Relaxed structures: CdTe

In CdTe, a fraction x of the Te atoms was replaced by Se. Every composition used one cell of 16 atoms with 8 of these sites, and the atoms and the lattice relaxed.

Cd4Te3Se (P63mc), relaxed in PBE (Quantum ESPRESSO):
{"group": "P6_3mc", "cell": {"a": 9.205, "c": 7.536}, "sites": [["Cd", "2b", "1/3", "2/3", 0.0189], ["Cd", "6c", 0.1728, 0.3457, 0.4953], ["Se", "2b", "1/3", "2/3", 0.377], ["Te", "6c", 0.1681, 0.3362, 0.8754]]}

Cd8Te3Se5 (Cm), relaxed in PBE (Quantum ESPRESSO):
{"group": "Cm", "cell": {"a": 15.556, "b": 8.99, "c": 7.343, "beta": 90.01}, "sites": [["Cd", "2a", 0.1604, 0, 0.0163], ["Cd", "2a", 0.1672, 0.5, 0.0139], ["Cd", "2a", 0.3394, 0.5, 0.4884], ["Cd", "2a", 0.3399, 0, 0.514], ["Cd", "4b", 0.0768, 0.2503, 0.4893], ["Cd", "4b", 0.4196, 0.2595, 0.9907], ["Se", "2a", 0.335, 0.5, 0.1206], ["Se", "4b", 0.0814, 0.2518, 0.1234], ["Se", "4b", 0.4167, 0.254, 0.6231], ["Te", "2a", 0.1653, 0, 0.6281], ["Te", "2a", 0.1677, 0.5, 0.6243], ["Te", "2a", 0.3359, 0, 0.1255]]}
